Relaxed structures: AuGa

In AuGa, one Ga atom in 16 was replaced by Al, Zn or Pb. All runs used one cell of 32 atoms, in which the atoms and the lattice relaxed.

AuGa (Pnma), relaxed in HSE06 (doubtful: it relaxed to a cell whose proportions differ from the given one's by over 8%):
{"group": "Pnma", "cell": {"a": 6.444, "b": 3.39, "c": 6.478}, "sites": [["Au", "4c", 0.0068, 0.75, 0.6866], ["Ga", "4c", 0.1792, 0.75, 0.0627]]}

AuGa (Pnma), relaxed in HSE03:
{"group": "Pnma", "cell": {"a": 6.258, "b": 3.55, "c": 6.435}, "sites": [["Au", "4c", 0.0053, 0.75, 0.6856], ["Ga", "4c", 0.1768, 0.75, 0.0697]]}

Al substituting for Ga in AuGa (Pnma), 1 in 16, relaxed in r2SCAN:
32
Lattice="-6.0796 0 -6.3773 6.1382 0 -6.3212 6.1089 -7.3038 0.028" pbc="T T T"
Ga 5.076 -6.393 -12.209
Au 3.132 -4.565 -11.504
Au 0.074 -0.896 -10.706
Ga 2.026 -2.722 -9.989
Ga 4.178 -4.565 -9.011
Ga -1.933 -0.922 -9.044
Ga 4.176 -0.904 -9.016
Au 6.139 -6.367 -8.283
Au 6.139 -2.763 -8.283
Au 0 -2.732 -8.343
Au 3.061 -6.398 -7.52
Au 9.148 -6.351 -7.496
Au 3.061 -2.732 -7.52
Ga 1.104 -4.565 -6.837
Al 7.226 -4.565 -6.789
Ga 1.12 -0.917 -6.814
Ga -1.063 -2.736 -5.887
Ga 5.057 -6.386 -5.84
Ga 5.057 -2.744 -5.84
Au 3.087 -4.565 -5.15
Au -2.99 -0.906 -5.174
Au 3.119 -0.919 -5.146
Au 0.023 -4.565 -4.37
Au 6.208 -4.565 -4.368
Au 0.045 -0.93 -4.356
Ga 1.979 -6.388 -3.651
Ga 1.979 -2.742 -3.651
Ga 8.106 -6.407 -3.612
Ga 4.17 -4.565 -2.71
Au 6.08 -6.398 -1.966
Au 3.009 -2.779 -1.175
Ga 1.09 -0.909 -0.465

Al substituting for Ga in AuGa (Pnma), 1 in 16, relaxed in PBEsol:
32
Lattice="-6.0439 0 -6.3377 6.1028 0 -6.2825 6.0734 -7.2499 0.0276" pbc="T T T"
Ga 5.058 -6.345 -12.128
Au 3.131 -4.531 -11.447
Au 0.092 -0.892 -10.624
Ga 2.023 -2.703 -9.933
Ga 4.143 -4.531 -8.954
Ga -1.93 -0.912 -8.985
Ga 4.143 -0.901 -8.958
Au 6.082 -6.325 -8.252
Au -0.015 -2.714 -8.307
Au 6.082 -2.737 -8.252
Au 3.024 -6.348 -7.459
Au 3.024 -2.714 -7.459
Au 9.081 -6.313 -7.434
Ga 1.09 -4.531 -6.796
Al 7.177 -4.531 -6.754
Ga 1.102 -0.909 -6.777
Ga 5.036 -6.34 -5.801
Ga -1.044 -2.717 -5.845
Ga 5.036 -2.723 -5.801
Au -2.956 -0.901 -5.159
Au 3.089 -4.531 -5.134
Au 3.117 -0.912 -5.131
Au 0.046 -4.531 -4.323
Au 6.182 -4.531 -4.321
Au 0.062 -0.921 -4.314
Ga 8.067 -6.359 -3.596
Ga 1.98 -6.342 -3.631
Ga 1.98 -2.721 -3.631
Ga 4.133 -4.531 -2.684
Au 6.029 -6.348 -1.969
Au 2.978 -2.75 -1.152
Ga 1.073 -0.904 -0.467

Al substituting for Ga in AuGa (Pnma), 1 in 16, relaxed in HSE06 (doubtful: it relaxed to a cell whose proportions differ from the given one's by over 8%):
32
Lattice="-6.4126 0 -6.5019 6.4771 0 -6.4473 6.4449 -6.769 0.0273" pbc="T T T"
Ga 5.344 -5.917 -12.535
Au 3.295 -4.231 -11.732
Au 0.069 -0.831 -10.91
Ga 2.128 -2.504 -10.107
Ga 4.426 -4.231 -9.288
Ga -2.034 -0.853 -9.29
Ga 4.411 -0.839 -9.263
Au 6.468 -5.909 -8.456
Au 6.468 -2.552 -8.456
Au -0.004 -2.525 -8.513
Au 3.218 -5.915 -7.664
Au 3.218 -2.546 -7.664
Au 9.636 -5.879 -7.641
Ga 1.17 -4.231 -6.892
Al 7.63 -4.231 -6.857
Ga 1.199 -0.85 -6.854
Ga -1.133 -2.545 -6.088
Ga 5.329 -5.902 -6.043
Ga 5.329 -2.559 -6.043
Au 3.263 -4.231 -5.256
Au 3.321 -0.856 -5.257
Au -3.124 -0.836 -5.284
Au 0.053 -4.231 -4.451
Au 6.582 -4.231 -4.446
Au 0.036 -0.862 -4.436
Ga 8.541 -5.957 -3.605
Ga 2.079 -5.929 -3.643
Ga 2.079 -2.532 -3.643
Ga 4.419 -4.231 -2.848
Au 6.409 -5.936 -2.011
Au 3.159 -2.582 -1.193
Ga 1.167 -0.842 -0.38

Zn substituting for Ga in AuGa (Pnma), 1 in 16, relaxed in r2SCAN:
32
Lattice="-6.113 0 -6.4242 6.1729 0 -6.3688 6.143 -7.1793 0.0277" pbc="T T T"
Ga 5.109 -6.283 -12.313
Au 3.163 -4.487 -11.579
Au 0.065 -0.907 -10.803
Ga 2.029 -2.689 -10.062
Ga 4.21 -4.487 -9.107
Ga -1.949 -0.914 -9.138
Ga 4.194 -0.881 -9.11
Au 6.137 -6.288 -8.378
Au 0.02 -2.669 -8.389
Au 6.137 -2.686 -8.378
Au 3.071 -6.287 -7.581
Au 3.071 -2.687 -7.581
Au 9.21 -6.26 -7.546
Ga 1.119 -4.487 -6.861
Zn 7.269 -4.487 -6.827
Ga 1.132 -0.863 -6.847
Ga 5.104 -6.239 -5.931
Ga -1.064 -2.691 -5.944
Ga 5.104 -2.735 -5.931
Au 3.111 -4.487 -5.175
Au -3.005 -0.88 -5.21
Au 3.138 -0.915 -5.182
Au 0.048 -4.487 -4.398
Au 6.209 -4.487 -4.353
Au 0.035 -0.888 -4.406
Ga 1.988 -6.283 -3.637
Ga 8.143 -6.285 -3.638
Ga 1.988 -2.691 -3.637
Ga 4.188 -4.487 -2.709
Au 6.133 -6.306 -1.965
Au 3.037 -2.714 -1.177
Ga 1.102 -0.932 -0.451

Zn substituting for Ga in AuGa (Pnma), 1 in 16, relaxed in PBEsol:
32
Lattice="-6.0955 0 -6.396 6.1608 0 -6.3461 6.1281 -7.0798 0.025" pbc="T T T"
Ga 5.106 -6.198 -12.273
Au 3.172 -4.425 -11.549
Au 0.085 -0.893 -10.744
Ga 2.04 -2.645 -10.019
Ga 4.192 -4.425 -9.079
Ga -1.947 -0.899 -9.1
Ga 4.181 -0.871 -9.075
Au 6.112 -6.199 -8.362
Au 6.112 -2.651 -8.362
Au 0.008 -2.631 -8.371
Au 3.051 -6.197 -7.535
Au 9.171 -6.172 -7.509
Au 3.051 -2.652 -7.535
Ga 1.109 -4.425 -6.829
Zn 7.239 -4.425 -6.793
Ga 1.125 -0.852 -6.814
Ga 5.106 -6.147 -5.913
Ga -1.055 -2.652 -5.927
Ga 5.106 -2.703 -5.913
Au 3.123 -4.425 -5.171
Au -2.973 -0.864 -5.204
Au 3.155 -0.906 -5.179
Au 0.06 -4.425 -4.369
Au 0.053 -0.877 -4.373
Au 6.216 -4.425 -4.317
Ga 1.99 -6.196 -3.624
Ga 8.136 -6.205 -3.623
Ga 1.99 -2.654 -3.624
Ga 4.172 -4.425 -2.706
Au 6.104 -6.218 -1.975
Au 3.011 -2.678 -1.162
Ga 1.092 -0.918 -0.443

Zn substituting for Ga in AuGa (Pnma), 1 in 16, relaxed in HSE06:
32
Lattice="-6.1603 0 -6.4888 6.2227 0 -6.4347 6.1915 -7.0766 0.027" pbc="T T T"
Ga 5.16 -6.198 -12.459
Au 3.21 -4.423 -11.706
Au 0.071 -0.898 -10.903
Ga 2.056 -2.651 -10.152
Ga 4.245 -4.423 -9.214
Ga -1.971 -0.898 -9.25
Ga 4.221 -0.871 -9.223
Au 6.18 -6.211 -8.474
Au 0.017 -2.627 -8.489
Au 6.18 -2.635 -8.474
Au 3.089 -6.194 -7.649
Au 9.283 -6.175 -7.613
Au 3.089 -2.652 -7.649
Ga 1.118 -4.423 -6.918
Zn 7.323 -4.423 -6.877
Ga 1.139 -0.85 -6.896
Ga 5.146 -6.14 -6.01
Ga 5.146 -2.706 -6.01
Ga -1.063 -2.648 -6.025
Au -3.018 -0.86 -5.275
Au 3.129 -4.423 -5.239
Au 3.174 -0.909 -5.248
Au 0.052 -4.423 -4.431
Au 6.262 -4.423 -4.381
Au 0.04 -0.871 -4.442
Ga 2.005 -6.196 -3.655
Ga 8.216 -6.195 -3.663
Ga 2.005 -2.65 -3.655
Ga 4.213 -4.423 -2.753
Au 6.177 -6.219 -2
Au 3.06 -2.671 -1.178
Ga 1.108 -0.919 -0.434

Pb substituting for Ga in AuGa (Pnma), 1 in 16, relaxed in r2SCAN:
32
Lattice="-6.2225 0 -6.4505 6.2013 0 -6.3118 6.2119 -7.3618 0.0693" pbc="T T T"
Ga 5.2 -6.481 -12.186
Au 3.379 -4.601 -11.432
Au 0.046 -1.012 -10.812
Ga 1.958 -2.873 -10.094
Ga 8.166 -6.486 -9.866
Ga -2.051 -0.917 -9.245
Ga 4.161 -0.924 -9.176
Ga 4.281 -4.601 -8.977
Au 6.017 -6.612 -8.362
Au 0.013 -2.791 -8.369
Au 6.017 -2.59 -8.362
Au 3.038 -6.441 -7.594
Au 3.038 -2.761 -7.594
Au 9.455 -6.576 -7.448
Ga 1.103 -0.901 -6.903
Ga 1.155 -4.601 -6.846
Pb 7.348 -4.601 -6.81
Ga -1.001 -2.721 -5.875
Ga 4.955 -6.474 -5.819
Ga 4.955 -2.728 -5.819
Au -3.168 -0.924 -5.225
Au 3.044 -0.917 -5.155
Au 3.066 -4.601 -5.069
Au 0.116 -4.601 -4.352
Au 0.056 -0.828 -4.431
Au 6.016 -4.601 -4.257
Ga 8.181 -6.329 -3.643
Ga 1.965 -2.717 -3.554
Ga 4.139 -4.601 -2.545
Au 6.236 -6.411 -1.918
Au 3.254 -2.626 -1.137
Ga 1.114 -0.94 -0.522

Pb substituting for Ga in AuGa (Pnma), 1 in 16, relaxed in PBEsol (doubtful: it relaxed to a cell whose proportions differ from the given one's by over 8%):
32
Lattice="-6.4578 0 -6.442 6.3903 0 -6.2597 6.424 -6.9655 0.0912" pbc="T T T"
Ga 5.316 -6.16 -12.128
Au 3.461 -4.353 -11.423
Au 0.111 -0.963 -10.749
Ga 2.006 -2.749 -9.938
Ga 8.398 -6.114 -9.727
Ga -2.122 -0.875 -9.294
Ga 4.385 -4.353 -8.972
Au 6.164 -6.253 -8.305
Au -0.101 -2.62 -8.343
Au 6.164 -2.453 -8.305
Au 3.136 -6.114 -7.517
Au 3.136 -2.593 -7.517
Au 9.745 -6.228 -7.37
Ga 1.127 -0.863 -6.863
Ga 1.146 -4.353 -6.799
Pb 7.576 -4.353 -6.707
Ga -1.075 -2.546 -5.868
Ga 5.114 -6.15 -5.783
Ga 5.114 -2.556 -5.783
Au -3.325 -0.87 -5.216
Au 3.143 -4.353 -5.09
Au 3.099 -0.871 -5.124
Au 0.144 -0.779 -4.398
Au 0.103 -4.353 -4.313
Au 6.248 -4.353 -4.186
Ga 8.464 -5.958 -3.496
Ga 2.008 -2.593 -3.468
Ga -2.088 -0.866 -2.944
Ga 4.235 -4.353 -2.622
Au 6.357 -6.087 -1.901
Au 3.354 -2.479 -1.11
Ga 1.161 -0.878 -0.512

Pb substituting for Ga in AuGa (Pnma), 1 in 16, relaxed in HSE06 (doubtful: it relaxed to a cell whose proportions differ from the given one's by over 8%):
32
Lattice="-6.5617 0 -6.5956 6.5246 0 -6.4397 6.5432 -6.7945 0.0779" pbc="T T T"
Ga 5.433 -6.017 -12.507
Au 3.567 -4.247 -11.714
Au 0.162 -0.934 -11.037
Ga 2.067 -2.699 -10.154
Ga 8.572 -5.953 -9.968
Ga -2.114 -0.857 -9.596
Ga 4.479 -4.247 -9.236
Au -0.076 -2.573 -8.559
Au 6.313 -6.098 -8.527
Au 6.313 -2.395 -8.527
Au 3.239 -5.987 -7.725
Au 3.239 -2.506 -7.725
Au 9.95 -6.1 -7.608
Ga 1.155 -0.859 -7.014
Ga 1.201 -4.247 -6.934
Pb 7.742 -4.247 -6.836
Ga -1.092 -2.476 -6.068
Ga 5.226 -6.026 -5.978
Ga 5.226 -2.467 -5.978
Au -3.408 -0.86 -5.338
Au 3.135 -0.839 -5.26
Au 3.214 -4.247 -5.228
Au 0.18 -0.764 -4.519
Au 0.078 -4.247 -4.431
Au 6.324 -4.247 -4.324
Ga 8.629 -5.795 -3.558
Ga 2.047 -2.54 -3.528
Ga -2.096 -0.841 -3.079
Ga 4.31 -4.247 -2.732
Au 6.486 -5.92 -1.963
Au 3.425 -2.393 -1.168
Ga 1.173 -0.84 -0.496

Pb substituting for Ga in AuGa (Pnma), 1 in 16, relaxed in HSE03 (doubtful: it relaxed to a cell whose proportions differ from the given one's by over 8%):
32
Lattice="-6.5702 0 -6.5667 6.5282 0 -6.4066 6.5492 -6.866 0.08" pbc="T T T"
Ga 5.435 -6.082 -12.434
Au 3.566 -4.291 -11.655
Au 0.155 -0.946 -10.987
Ga 2.065 -2.725 -10.116
Ga 8.571 -6.018 -9.923
Ga -2.12 -0.869 -9.541
Ga 4.49 -4.291 -9.18
Au 6.311 -6.165 -8.484
Au -0.078 -2.596 -8.52
Au 6.311 -2.417 -8.484
Au 3.239 -6.047 -7.689
Au 3.239 -2.535 -7.689
Au 9.961 -6.159 -7.564
Ga 1.158 -0.864 -6.993
Ga 1.199 -4.291 -6.916
Pb 7.748 -4.291 -6.816
Ga -1.093 -2.501 -6.027
Ga 5.223 -6.084 -5.935
Ga 5.223 -2.498 -5.935
Au -3.413 -0.864 -5.313
Au 3.205 -4.291 -5.201
Au 3.136 -0.852 -5.233
Au 0.176 -0.771 -4.501
Au 0.082 -4.291 -4.41
Au 6.333 -4.291 -4.297
Ga 8.635 -5.857 -3.55
Ga 2.043 -2.564 -3.517
Ga -2.099 -0.847 -3.055
Ga 4.312 -4.291 -2.709
Au 6.492 -5.986 -1.953
Au 3.433 -2.424 -1.157
Ga 1.179 -0.853 -0.506
